Relaxed structures from a DFT study of interstitial Pt in ZrO2 (Pca21)

They can include metastable forms and reference structures, such as a clean host or a free molecule. Learned potentials proposed many of the starting structures, and made any amorphous part.

A periodic cell (O64PtZr32, charge +1, net moment 1 μB), relaxed in HSE06:
97
Lattice="10.5722 0 0 5.2861 -10.1442 0 5.2861 0 -10.1948" pbc="T T T"
Zr 10.681 -8.985 -10.156
Zr 16.27 -8.932 -10.187
Zr 8.059 -1.275 -10.143
Pt 13.69 -8.683 -9.933
O 14.794 -10.071 -8.97
O 19.94 -9.978 -8.91
O 17.285 -5.271 -8.928
O 11.992 -5.225 -8.924
O 9.359 -4.904 -8.92
O 14.632 -4.882 -8.931
O 12.095 -0.155 -8.912
O 6.64 -0.346 -8.795
O 11.225 -7.978 -8.355
O 16.598 -7.946 -8.375
O 8.636 -7.274 -8.388
O 5.989 -2.938 -8.368
O 11.294 -2.862 -8.392
O 8.65 -2.256 -8.385
O 13.928 -2.221 -8.377
O 13.851 -7.234 -8.27
Zr 15.685 -6.271 -7.653
Zr 18.374 -8.96 -7.605
Zr 10.384 -6.264 -7.637
Zr 7.743 -3.921 -7.635
Zr 13.04 -3.883 -7.621
Zr 5.099 -1.237 -7.633
Zr 10.418 -1.23 -7.608
Zr 12.884 -8.999 -7.464
O 9.106 -10.011 -6.355
O 14.368 -10.01 -6.374
O 6.478 -5.283 -6.369
O 11.768 -5.264 -6.372
O 9.123 -4.923 -6.369
O 14.422 -4.906 -6.372
O 11.75 -0.188 -6.375
O 6.418 -0.18 -6.289
O 9.825 -7.301 -5.853
O 15.118 -7.297 -5.858
O 7.203 -7.973 -5.81
O 12.439 -7.944 -5.751
O 7.198 -2.894 -5.832
O 12.468 -2.889 -5.845
O 4.545 -2.246 -5.825
O 9.838 -2.229 -5.828
Zr 15.988 -8.973 -5.125
Zr 8.083 -6.278 -5.089
Zr 13.39 -6.254 -5.093
Zr 5.439 -3.915 -5.1
Zr 10.716 -3.914 -5.085
Zr 8.069 -1.222 -5.072
Zr 13.37 -1.233 -5.1
Zr 10.674 -8.955 -5.029
O 9.33 -10.003 -3.825
O 14.643 -9.984 -3.826
O 6.713 -5.271 -3.816
O 12.006 -5.264 -3.83
O 9.347 -4.914 -3.825
O 14.652 -4.924 -3.822
O 6.706 -0.196 -3.8
O 11.98 -0.215 -3.838
O 5.99 -7.96 -3.342
O 8.674 -7.322 -3.318
O 13.948 -7.288 -3.298
O 6.001 -2.876 -3.303
O 11.282 -2.889 -3.287
O 3.361 -2.231 -3.303
O 8.648 -2.196 -3.277
O 11.286 -7.975 -3.238
Zr 7.717 -8.991 -2.653
Zr 13.083 -8.987 -2.585
Zr 7.745 -3.869 -2.583
Zr 13.053 -3.91 -2.567
Zr 5.131 -6.284 -2.539
Zr 10.426 -6.27 -2.545
Zr 5.114 -1.21 -2.546
Zr 10.416 -1.197 -2.537
O 9.087 -10.039 -1.346
O 14.424 -9.975 -1.272
O 6.492 -5.187 -1.284
O 11.812 -5.238 -1.288
O 3.864 -4.899 -1.279
O 9.152 -4.819 -1.298
O 6.532 -0.208 -1.273
O 1.177 -0.117 -1.265
O 7.129 -7.716 -0.922
O 12.59 -7.943 -0.764
O 1.912 -2.877 -0.763
O 4.551 -2.22 -0.754
O 4.581 -7.28 -0.73
O 9.987 -7.145 -0.72
O 7.215 -2.876 -0.737
O 9.884 -2.189 -0.717
Zr 13.402 -6.23 0
Zr 8.081 -6.032 -0.027
Zr 5.43 -3.864 0
Zr 10.753 -3.893 -0.003
Zr 8.113 -1.213 -0.001

A periodic cell (O64PtZr32), relaxed in HSE06:
97
Lattice="10.5722 0 0 5.2861 -10.1442 0 5.2861 0 -10.1948" pbc="T T T"
Zr 18.667 -6.238 -10.179
Zr 13.348 -6.04 -10.162
Zr 10.7 -3.858 -10.179
Zr 16.029 -3.891 -10.189
Zr 8.056 -1.248 -10.189
Zr 10.703 -8.993 -10.138
Pt 13.533 -8.651 -10.015
O 14.669 -9.966 -8.957
O 19.893 -9.956 -8.922
O 17.273 -5.255 -8.92
O 11.963 -5.222 -8.898
O 9.337 -4.887 -8.904
O 14.617 -4.853 -8.917
O 12.01 -0.172 -8.922
O 6.594 -0.362 -8.83
O 16.543 -7.953 -8.372
O 11.275 -2.857 -8.357
O 8.639 -2.216 -8.389
O 13.906 -2.195 -8.353
O 11.167 -7.987 -8.281
O 8.594 -7.245 -8.346
O 5.969 -2.938 -8.347
O 13.836 -7.06 -7.954
Zr 18.334 -8.957 -7.629
Zr 15.669 -6.262 -7.604
Zr 10.364 -6.245 -7.614
Zr 7.732 -3.898 -7.633
Zr 13.035 -3.877 -7.605
Zr 5.094 -1.21 -7.633
Zr 10.39 -1.198 -7.627
Zr 12.924 -8.918 -7.514
O 9.113 -9.983 -6.381
O 14.393 -9.972 -6.376
O 11.766 -5.247 -6.359
O 9.12 -4.899 -6.354
O 11.76 -0.189 -6.386
O 6.497 -5.256 -6.344
O 14.444 -4.83 -6.327
O 6.447 -0.155 -6.318
O 7.217 -7.972 -5.821
O 9.842 -7.263 -5.813
O 7.203 -2.869 -5.826
O 12.479 -2.887 -5.819
O 4.572 -2.205 -5.796
O 9.847 -2.204 -5.833
O 12.466 -7.95 -5.698
O 15.191 -7.235 -5.731
Zr 16.005 -8.97 -5.111
Zr 10.694 -8.947 -5.055
Zr 8.078 -6.273 -5.08
Zr 13.409 -6.25 -5.106
Zr 5.444 -3.902 -5.076
Zr 10.718 -3.898 -5.078
Zr 8.074 -1.189 -5.093
Zr 13.382 -1.214 -5.113
O 9.336 -9.999 -3.866
O 14.638 -9.98 -3.827
O 6.724 -5.281 -3.791
O 12.012 -5.266 -3.826
O 9.351 -4.911 -3.812
O 14.662 -4.927 -3.792
O 6.705 -0.196 -3.81
O 11.982 -0.218 -3.847
O 5.985 -7.973 -3.333
O 8.671 -7.324 -3.308
O 6.007 -2.904 -3.276
O 11.274 -2.893 -3.274
O 3.363 -2.237 -3.309
O 8.637 -2.199 -3.283
O 11.269 -7.987 -3.208
O 13.932 -7.274 -3.248
Zr 7.734 -9.005 -2.644
Zr 13.075 -8.978 -2.568
Zr 7.746 -3.876 -2.555
Zr 13.058 -3.916 -2.561
Zr 5.125 -1.201 -2.574
Zr 5.134 -6.301 -2.512
Zr 10.412 -6.271 -2.537
Zr 10.4 -1.2 -2.544
O 9.17 -10.111 -1.415
O 14.432 -9.973 -1.275
O 6.472 -5.169 -1.258
O 11.797 -5.245 -1.28
O 3.845 -4.902 -1.259
O 9.142 -4.842 -1.278
O 6.542 -0.211 -1.281
O 1.182 -0.148 -1.291
O 7.056 -7.657 -1.004
O 1.903 -2.88 -0.753
O 12.556 -7.957 -0.728
O 4.557 -7.277 -0.682
O 9.955 -7.161 -0.695
O 7.216 -2.872 -0.709
O 4.553 -2.226 -0.739
O 9.866 -2.191 -0.715
Zr 10.902 -8.946 -0.017
Zr 8.099 -1.197 -0.001

A periodic cell (O64PtZr32, charge -1, net moment 1 μB), relaxed in HSE06:
97
Lattice="10.5722 0 0 5.2861 -10.1442 0 5.2861 0 -10.1948" pbc="T T T"
Zr 8.097 -1.179 -10.163
Zr 10.768 -8.972 -10.147
Pt 13.693 -8.381 -9.656
O 9.565 -0.082 -9.053
O 11.98 -5.259 -8.99
O 17.285 -5.257 -8.975
O 14.605 -4.975 -8.976
O 9.353 -4.888 -8.958
O 19.946 -9.964 -8.938
O 12.103 -0.148 -8.935
O 6.643 -0.336 -8.847
O 8.597 -7.235 -8.366
O 5.962 -2.949 -8.363
O 11.304 -2.887 -8.425
O 8.638 -2.259 -8.378
O 13.94 -2.228 -8.391
O 11.169 -7.985 -8.27
O 16.514 -7.963 -8.325
Zr 10.38 -6.226 -7.666
Zr 7.743 -3.916 -7.68
Zr 13.057 -3.927 -7.674
Zr 5.122 -1.205 -7.66
Zr 18.366 -8.955 -7.646
Zr 15.641 -6.282 -7.577
Zr 10.45 -1.243 -7.639
Zr 12.897 -8.858 -7.359
O 13.703 -6.931 -7.283
O 9.129 -9.979 -6.394
O 14.423 -9.944 -6.395
O 6.503 -5.271 -6.408
O 11.768 -5.22 -6.419
O 9.134 -4.898 -6.411
O 14.505 -4.726 -6.36
O 11.794 -0.198 -6.392
O 6.442 -0.172 -6.303
O 12.484 -2.866 -5.888
O 7.27 -7.995 -5.818
O 9.88 -7.249 -5.834
O 7.223 -2.881 -5.831
O 4.595 -2.163 -5.802
O 9.848 -2.199 -5.825
O 15.351 -7.161 -5.557
O 12.454 -8.04 -5.467
Zr 13.462 -6.277 -5.192
Zr 16.051 -8.981 -5.103
Zr 8.093 -6.264 -5.132
Zr 5.453 -3.889 -5.116
Zr 10.743 -3.896 -5.113
Zr 8.088 -1.183 -5.107
Zr 13.387 -1.22 -5.135
Zr 10.656 -8.953 -5.021
O 6.728 -5.265 -3.861
O 12.025 -5.265 -3.887
O 9.347 -4.886 -3.884
O 9.32 -9.999 -3.843
O 14.649 -9.972 -3.841
O 14.663 -4.918 -3.833
O 6.699 -0.221 -3.805
O 12.001 -0.214 -3.834
O 8.665 -7.291 -3.351
O 6.004 -8.01 -3.301
O 6.008 -2.879 -3.3
O 11.29 -2.885 -3.297
O 3.362 -2.232 -3.327
O 8.661 -2.164 -3.29
O 11.233 -8.029 -3.157
O 13.924 -7.263 -3.216
Zr 7.766 -8.974 -2.608
Zr 13.063 -8.977 -2.583
Zr 5.125 -6.322 -2.581
Zr 10.439 -6.256 -2.604
Zr 13.073 -3.919 -2.589
Zr 7.752 -3.837 -2.644
Zr 5.114 -1.187 -2.566
Zr 10.433 -1.18 -2.545
O 9.168 -10.017 -1.366
O 6.474 -5.158 -1.367
O 9.203 -4.766 -1.381
O 14.459 -9.961 -1.293
O 11.825 -5.245 -1.326
O 3.866 -4.91 -1.302
O 6.543 -0.231 -1.282
O 1.242 -0.128 -1.261
O 7.094 -7.726 -0.999
O 9.953 -7.151 -0.823
O 4.56 -2.234 -0.796
O 12.566 -7.974 -0.717
O 4.594 -7.268 -0.682
O 1.94 -2.877 -0.746
O 7.253 -2.894 -0.739
O 9.909 -2.167 -0.725
Zr 8.043 -5.979 -0.19
Zr 10.861 -8.958 -0.024
Zr 13.393 -6.248 -0.03
Zr 5.421 -3.861 -0.046
Zr 10.782 -3.894 -0.027
Zr 8.126 -1.194 -0.02

A periodic cell (O64PtZr32, charge -2), relaxed in HSE06:
97
Lattice="10.5722 0 0 5.2861 -10.1442 0 5.2861 0 -10.1948" pbc="T T T"
Zr 18.625 -6.276 -10.18
Zr 13.284 -6.472 -10.084
O 12.806 -8.45 -9.65
O 14.681 -10.084 -8.961
O 19.876 -10.02 -9.004
O 11.972 -0.223 -8.958
O 11.941 -5.28 -8.889
O 17.222 -5.282 -8.917
O 14.592 -4.918 -8.923
O 9.263 -4.806 -8.924
O 6.611 -0.456 -8.936
O 16.455 -8.009 -8.365
O 13.911 -2.223 -8.384
O 8.474 -7.177 -8.307
O 5.913 -2.975 -8.321
O 11.262 -2.945 -8.327
O 8.619 -2.223 -8.345
O 13.844 -7.092 -8.031
Pt 10.457 -8.282 -7.859
Zr 13.018 -8.96 -7.662
Zr 18.26 -8.984 -7.684
Zr 7.679 -3.871 -7.652
Zr 5.113 -1.199 -7.655
Zr 10.395 -1.231 -7.653
Zr 15.676 -6.25 -7.61
Zr 13.091 -3.911 -7.648
Zr 10.381 -5.889 -7.534
O 9.104 -10.03 -6.419
O 14.433 -10.001 -6.421
O 11.786 -0.208 -6.433
O 6.501 -5.269 -6.331
O 11.827 -5.192 -6.296
O 14.456 -4.857 -6.33
O 9.113 -4.789 -6.313
O 6.549 -0.287 -6.322
O 7.246 -7.986 -5.879
O 15.193 -7.243 -5.781
O 7.219 -2.901 -5.805
O 12.51 -2.865 -5.827
O 4.587 -2.225 -5.803
O 9.884 -2.18 -5.773
O 9.892 -7.131 -5.677
O 12.625 -8.02 -5.593
Zr 15.997 -9.001 -5.194
Zr 10.81 -8.922 -5.127
Zr 8.085 -6.282 -5.084
Zr 8.081 -1.189 -5.113
Zr 13.404 -1.211 -5.125
Zr 13.459 -6.264 -5.027
Zr 5.459 -3.907 -5.043
Zr 10.763 -3.839 -5.003
O 9.371 -9.972 -3.886
O 14.631 -9.98 -3.872
O 11.985 -0.222 -3.892
O 6.776 -5.266 -3.761
O 12.045 -5.251 -3.775
O 9.385 -4.886 -3.783
O 14.707 -4.928 -3.775
O 6.71 -0.18 -3.815
O 16.543 -7.994 -3.521
O 8.678 -7.303 -3.342
O 6.011 -2.861 -3.263
O 3.36 -2.217 -3.279
O 8.646 -2.211 -3.27
O 11.274 -7.959 -3.211
O 13.971 -7.268 -3.174
O 11.31 -2.883 -3.237
Zr 7.731 -8.963 -2.691
Zr 13.041 -8.953 -2.565
Zr 5.113 -1.168 -2.588
Zr 10.376 -1.187 -2.589
Zr 10.369 -6.262 -2.53
Zr 7.77 -3.902 -2.485
Zr 13.097 -3.916 -2.5
Zr 5.257 -6.407 -2.422
O 14.442 -9.991 -1.351
O 6.868 -7.538 -1.401
O 1.28 -0.188 -1.36
O 9.134 -9.939 -1.339
O 11.751 -5.271 -1.255
O 9.103 -4.952 -1.254
O 6.496 -0.197 -1.294
O 6.428 -5.119 -1.237
O 3.834 -4.938 -1.242
O 4.552 -2.19 -0.762
O 9.857 -2.221 -0.763
O 12.463 -7.977 -0.697
O 9.78 -7.303 -0.685
O 1.93 -2.908 -0.682
O 7.205 -2.849 -0.691
O 4.515 -7.308 -0.621
Zr 5.609 -8.964 -0.094
Zr 10.696 -9.013 -0.03
Zr 10.682 -3.929 0.001
Zr 5.413 -3.849 -0.006
Zr 2.791 -1.162 -0.012
Zr 8.103 -1.162 -0.033

A periodic cell (O64PtZr32, charge -3, net moment 1 μB), relaxed in HSE06:
97
Lattice="10.5722 0 0 5.2861 -10.1442 0 5.2861 0 -10.1948" pbc="T T T"
Zr 18.62 -6.275 -10.185
Zr 15.958 -3.919 -10.179
Zr 13.231 -6.54 -10.036
O 12.92 -8.612 -9.715
O 19.855 -9.989 -9.008
O 14.723 -10.117 -8.941
O 17.219 -5.276 -8.914
O 11.969 -5.213 -8.887
O 14.601 -4.92 -8.904
O 9.257 -4.783 -8.943
O 6.586 -0.497 -8.933
O 11.991 -0.213 -8.95
O 16.471 -7.999 -8.37
O 13.905 -2.21 -8.395
O 8.493 -7.175 -8.326
O 5.9 -2.975 -8.298
O 11.263 -2.933 -8.329
O 8.614 -2.212 -8.32
O 13.858 -7.133 -8.075
Pt 10.589 -8.232 -7.865
Zr 13.05 -8.999 -7.668
Zr 18.299 -8.973 -7.687
Zr 15.684 -6.249 -7.616
Zr 10.387 -5.845 -7.568
Zr 7.666 -3.85 -7.646
Zr 13.108 -3.896 -7.644
Zr 5.09 -1.171 -7.641
Zr 10.419 -1.241 -7.632
O 9.078 -10.061 -6.389
O 14.449 -10.009 -6.406
O 11.791 -0.202 -6.425
O 6.498 -5.275 -6.334
O 11.831 -5.191 -6.295
O 14.453 -4.872 -6.329
O 9.112 -4.78 -6.315
O 6.568 -0.334 -6.309
O 7.252 -7.977 -5.882
O 15.19 -7.249 -5.796
O 7.226 -2.917 -5.78
O 12.502 -2.866 -5.829
O 4.577 -2.239 -5.786
O 9.891 -2.187 -5.758
O 9.889 -7.134 -5.712
O 12.621 -8.028 -5.614
Zr 16.003 -8.995 -5.198
Zr 10.797 -8.941 -5.146
Zr 8.094 -6.278 -5.095
Zr 8.09 -1.201 -5.099
Zr 13.39 -1.223 -5.106
Zr 13.442 -6.276 -5.035
Zr 5.462 -3.911 -5.035
Zr 10.764 -3.854 -4.996
O 9.364 -9.98 -3.882
O 14.638 -9.979 -3.867
O 11.979 -0.212 -3.89
O 6.787 -5.261 -3.767
O 12.05 -5.242 -3.771
O 9.391 -4.895 -3.775
O 14.706 -4.93 -3.772
O 6.716 -0.179 -3.805
O 16.547 -7.98 -3.523
O 8.671 -7.305 -3.345
O 6.005 -2.86 -3.258
O 3.356 -2.217 -3.269
O 8.645 -2.218 -3.255
O 11.277 -7.943 -3.226
O 13.959 -7.275 -3.221
O 11.305 -2.873 -3.238
Zr 7.728 -8.967 -2.683
Zr 13.037 -8.944 -2.564
Zr 5.115 -1.162 -2.587
Zr 10.374 -1.18 -2.573
Zr 10.356 -6.275 -2.506
Zr 7.768 -3.913 -2.474
Zr 13.082 -3.902 -2.486
Zr 5.231 -6.403 -2.43
O 14.429 -9.995 -1.351
O 6.842 -7.545 -1.381
O 1.287 -0.186 -1.368
O 9.149 -9.938 -1.349
O 6.391 -5.107 -1.25
O 6.49 -0.191 -1.287
O 11.738 -5.26 -1.248
O 3.813 -4.927 -1.24
O 9.089 -4.945 -1.239
O 4.542 -2.181 -0.763
O 9.855 -2.216 -0.756
O 12.432 -7.962 -0.714
O 4.435 -7.327 -0.724
O 9.765 -7.314 -0.699
O 1.922 -2.89 -0.671
O 7.196 -2.84 -0.695
Zr 5.622 -8.925 -0.078
Zr 10.693 -9.006 -0.02
Zr 5.411 -3.827 -0.017
Zr 2.79 -1.125 -0.004
Zr 8.102 -1.148 -0.036

A periodic cell (O64PtZr32, charge -4), relaxed in HSE06:
97
Lattice="10.5722 0 0 5.2861 -10.1442 0 5.2861 0 -10.1948" pbc="T T T"
Zr 18.623 -6.274 -10.187
Zr 15.956 -3.91 -10.171
Zr 13.186 -6.595 -9.98
O 12.942 -8.71 -9.735
O 19.823 -9.985 -9.031
O 9.243 -4.745 -8.963
O 6.568 -0.553 -8.951
O 14.749 -10.129 -8.936
O 17.217 -5.27 -8.914
O 11.988 -5.174 -8.893
O 14.605 -4.922 -8.893
O 11.998 -0.207 -8.943
O 16.498 -7.991 -8.377
O 13.901 -2.2 -8.396
O 8.502 -7.162 -8.337
O 5.888 -2.973 -8.279
O 11.258 -2.93 -8.328
O 8.612 -2.194 -8.297
O 13.903 -7.183 -8.102
Pt 10.683 -8.163 -7.852
Zr 13.039 -9.043 -7.673
Zr 18.341 -8.958 -7.691
Zr 15.694 -6.252 -7.623
Zr 10.388 -5.763 -7.599
Zr 13.126 -3.879 -7.642
Zr 7.647 -3.826 -7.642
Zr 10.435 -1.237 -7.624
Zr 5.079 -1.112 -7.634
O 9.061 -10.078 -6.36
O 14.465 -10.01 -6.395
O 11.798 -0.198 -6.421
O 6.497 -5.279 -6.335
O 11.836 -5.188 -6.293
O 14.451 -4.882 -6.33
O 9.101 -4.77 -6.308
O 6.588 -0.385 -6.287
O 7.257 -7.972 -5.883
O 15.19 -7.25 -5.8
O 9.892 -7.144 -5.754
O 7.232 -2.933 -5.758
O 12.499 -2.866 -5.83
O 4.569 -2.249 -5.775
O 9.899 -2.191 -5.749
O 12.614 -8.036 -5.637
Zr 10.783 -8.962 -5.171
Zr 16.009 -8.992 -5.202
Zr 8.106 -6.278 -5.106
Zr 8.102 -1.207 -5.088
Zr 13.381 -1.231 -5.092
Zr 13.433 -6.284 -5.045
Zr 5.463 -3.912 -5.032
Zr 10.765 -3.862 -4.992
O 9.361 -9.986 -3.877
O 14.643 -9.98 -3.865
O 11.977 -0.207 -3.886
O 6.796 -5.264 -3.774
O 12.055 -5.238 -3.77
O 9.399 -4.908 -3.775
O 14.706 -4.935 -3.773
O 6.717 -0.179 -3.796
O 16.548 -7.978 -3.522
O 8.67 -7.31 -3.351
O 13.953 -7.282 -3.252
O 6 -2.862 -3.253
O 3.352 -2.219 -3.258
O 11.276 -7.935 -3.24
O 11.304 -2.867 -3.24
O 8.647 -2.228 -3.249
Zr 7.718 -8.964 -2.665
Zr 13.032 -8.936 -2.566
Zr 5.115 -1.157 -2.588
Zr 10.373 -1.171 -2.558
Zr 10.346 -6.286 -2.489
Zr 7.77 -3.925 -2.472
Zr 13.075 -3.9 -2.478
Zr 5.222 -6.411 -2.429
O 14.404 -10.006 -1.362
O 9.157 -9.936 -1.358
O 6.835 -7.551 -1.362
O 1.283 -0.187 -1.374
O 6.374 -5.104 -1.264
O 6.479 -0.185 -1.281
O 11.737 -5.26 -1.244
O 3.808 -4.927 -1.245
O 9.101 -4.919 -1.239
O 4.395 -7.346 -0.773
O 4.537 -2.176 -0.766
O 12.412 -7.949 -0.728
O 9.746 -7.322 -0.707
O 1.92 -2.886 -0.672
O 7.192 -2.84 -0.703
O 9.854 -2.209 -0.75
Zr 10.692 -8.998 -0.011
Zr 5.619 -8.917 -0.026
Zr 5.415 -3.813 -0.033
Zr 2.789 -1.097 0
Zr 8.093 -1.138 -0.04

A periodic cell (O64PtZr32, charge +5, net moment 1 μB), relaxed in DD-RSH-CAM:
97
Lattice="10.5722 0 0 5.2861 -10.1442 0 5.2861 0 -10.1948" pbc="T T T"
Zr 18.725 -6.187 -10.165
Zr 13.315 -6.007 -10.183
Zr 10.755 -3.814 -10.176
Zr 8.017 -1.472 -10.118
Zr 13.503 -1.273 -10.123
Zr 16.619 -8.901 -10.025
Pt 13.923 -8.797 -9.97
O 12.586 -9.913 -9.05
O 15.163 -9.976 -8.954
O 17.85 -10.053 -8.876
O 17.361 -5.105 -8.871
O 14.708 -4.986 -8.904
O 9.405 -4.847 -8.876
O 15.137 -0.022 -8.872
O 12.025 -5.172 -8.845
O 6.275 -2.569 -8.695
O 13.764 -7.406 -8.577
O 8.842 -7.347 -8.534
O 11.449 -2.705 -8.529
O 14.111 -2.363 -8.45
O 11.339 -7.843 -8.361
O 16.805 -7.728 -8.358
O 8.797 -2.249 -8.437
Zr 15.748 -6.211 -7.582
Zr 10.324 -6.126 -7.561
Zr 7.789 -3.821 -7.605
Zr 13.054 -3.835 -7.558
Zr 5.172 -1.359 -7.472
Zr 10.479 -1.275 -7.509
Zr 18.51 -8.757 -7.359
Zr 13.119 -8.814 -7.177
O 11.707 -0.066 -6.366
O 6.423 -0.04 -6.406
O 9.085 -10.089 -6.271
O 14.365 -10.112 -6.304
O 6.409 -5.191 -6.32
O 11.692 -5.191 -6.3
O 9.035 -4.958 -6.323
O 14.362 -4.977 -6.34
O 14.82 -7.529 -6.157
O 9.593 -7.474 -6.047
O 12.31 -2.751 -5.975
O 6.961 -2.699 -6.049
O 4.376 -2.37 -5.886
O 9.692 -2.351 -5.936
O 17.588 -7.825 -5.773
O 12.257 -7.813 -5.719
Zr 15.932 -8.968 -5.072
Zr 10.61 -8.972 -5.008
Zr 8.046 -6.256 -4.981
Zr 13.335 -6.223 -5.019
Zr 5.39 -3.891 -5.016
Zr 10.667 -3.879 -5.016
Zr 8.021 -1.267 -5.038
Zr 13.306 -1.258 -5.039
O 11.953 -0.18 -3.853
O 14.616 -10.025 -3.788
O 11.994 -5.269 -3.763
O 6.723 -5.208 -3.769
O 9.39 -4.989 -3.784
O 14.641 -4.947 -3.801
O 6.683 -0.179 -3.841
O 9.317 -10.022 -3.73
O 14.02 -7.36 -3.426
O 6.061 -2.801 -3.358
O 11.35 -2.823 -3.395
O 3.412 -2.288 -3.357
O 8.7 -2.31 -3.413
O 11.289 -7.96 -3.275
O 6.02 -7.923 -3.314
O 8.7 -7.367 -3.336
Zr 7.696 -9.015 -2.662
Zr 13.077 -8.992 -2.598
Zr 13.056 -3.911 -2.565
Zr 5.116 -6.28 -2.511
Zr 10.446 -6.314 -2.515
Zr 7.777 -3.86 -2.519
Zr 5.132 -1.214 -2.499
Zr 10.407 -1.212 -2.538
O 3.839 -4.906 -1.261
O 9.148 -4.936 -1.27
O 6.512 -0.176 -1.252
O 1.089 -0.115 -1.298
O 8.878 -10.093 -1.234
O 14.384 -9.985 -1.218
O 11.736 -5.276 -1.219
O 6.488 -5.208 -1.227
O 12.639 -7.805 -0.899
O 12.411 -2.893 -0.91
O 9.818 -2.295 -0.865
O 7.259 -7.837 -0.772
O 4.624 -7.271 -0.79
O 7.198 -2.84 -0.798
O 4.494 -2.261 -0.806
O 9.867 -7.472 -0.62
Zr 5.376 -8.995 -0.05
Zr 10.751 -3.889 -0.003

A periodic cell (O64PtZr32, charge +4), relaxed in DD-RSH-CAM:
97
Lattice="10.5722 0 0 5.2861 -10.1442 0 5.2861 0 -10.1948" pbc="T T T"
Zr 18.742 -6.177 -10.17
Zr 13.324 -6.011 -10.161
Zr 10.764 -3.819 -10.156
Zr 10.714 -8.928 -10.121
Zr 8.035 -1.485 -10.106
Zr 13.535 -1.26 -10.115
Zr 16.657 -8.896 -10.016
Pt 13.969 -8.806 -9.992
O 12.619 -9.915 -9.067
O 15.192 -10.043 -9.035
O 17.881 -10.046 -8.866
O 12.069 -5.137 -8.855
O 17.376 -5.124 -8.871
O 14.729 -4.973 -8.902
O 9.448 -4.904 -8.877
O 15.158 -0.112 -8.923
O 6.283 -2.588 -8.69
O 13.939 -7.4 -8.591
O 8.776 -7.36 -8.544
O 11.445 -2.696 -8.507
O 11.366 -7.853 -8.355
O 14.115 -2.377 -8.434
O 8.805 -2.288 -8.436
O 16.773 -7.765 -8.315
Zr 10.391 -6.281 -7.602
Zr 15.736 -6.222 -7.587
Zr 7.814 -3.867 -7.588
Zr 13.049 -3.835 -7.551
Zr 5.178 -1.382 -7.468
Zr 10.461 -1.258 -7.518
Zr 18.494 -8.739 -7.327
Zr 13.024 -8.727 -7.247
O 14.329 -10.07 -6.374
O 11.692 -0.063 -6.363
O 6.413 -0.047 -6.407
O 9.075 -10.103 -6.284
O 6.419 -5.195 -6.318
O 11.696 -5.209 -6.314
O 9.048 -4.963 -6.309
O 14.369 -4.963 -6.338
O 14.797 -7.493 -6.127
O 9.549 -7.5 -6.042
O 6.97 -2.707 -6.049
O 12.315 -2.768 -5.948
O 4.383 -2.362 -5.856
O 9.696 -2.323 -5.926
O 17.563 -7.816 -5.751
O 12.22 -7.791 -5.714
Zr 15.9 -8.954 -5.092
Zr 8.019 -1.23 -5.081
Zr 10.6 -8.989 -5.013
Zr 8.045 -6.239 -4.979
Zr 13.333 -6.212 -5.018
Zr 5.398 -3.895 -5.013
Zr 10.657 -3.893 -5.037
Zr 13.296 -1.255 -5.034
O 11.93 -0.179 -3.852
O 14.598 -10.007 -3.819
O 11.978 -5.264 -3.77
O 6.719 -5.197 -3.762
O 9.383 -4.979 -3.776
O 14.631 -4.938 -3.803
O 6.667 -0.185 -3.849
O 9.297 -10.016 -3.738
O 13.998 -7.344 -3.407
O 11.322 -2.824 -3.388
O 8.665 -2.277 -3.414
O 11.274 -7.965 -3.279
O 5.995 -7.915 -3.318
O 8.685 -7.357 -3.331
O 6.034 -2.811 -3.334
O 3.387 -2.273 -3.342
Zr 7.663 -9.008 -2.659
Zr 13.072 -8.999 -2.597
Zr 13.036 -3.904 -2.572
Zr 5.114 -6.27 -2.503
Zr 10.436 -6.321 -2.516
Zr 7.779 -3.836 -2.508
Zr 5.12 -1.209 -2.495
Zr 10.393 -1.182 -2.53
O 8.845 -10.114 -1.255
O 3.839 -4.891 -1.27
O 9.144 -4.946 -1.261
O 6.491 -0.164 -1.259
O 1.054 -0.059 -1.29
O 14.36 -9.995 -1.237
O 11.737 -5.274 -1.222
O 6.487 -5.205 -1.22
O 12.659 -7.802 -0.901
O 12.416 -2.889 -0.909
O 9.826 -2.307 -0.874
O 7.307 -7.823 -0.779
O 4.647 -7.254 -0.77
O 7.211 -2.836 -0.782
O 4.504 -2.262 -0.797
O 9.916 -7.501 -0.655
Zr 10.758 -3.889 -0.002
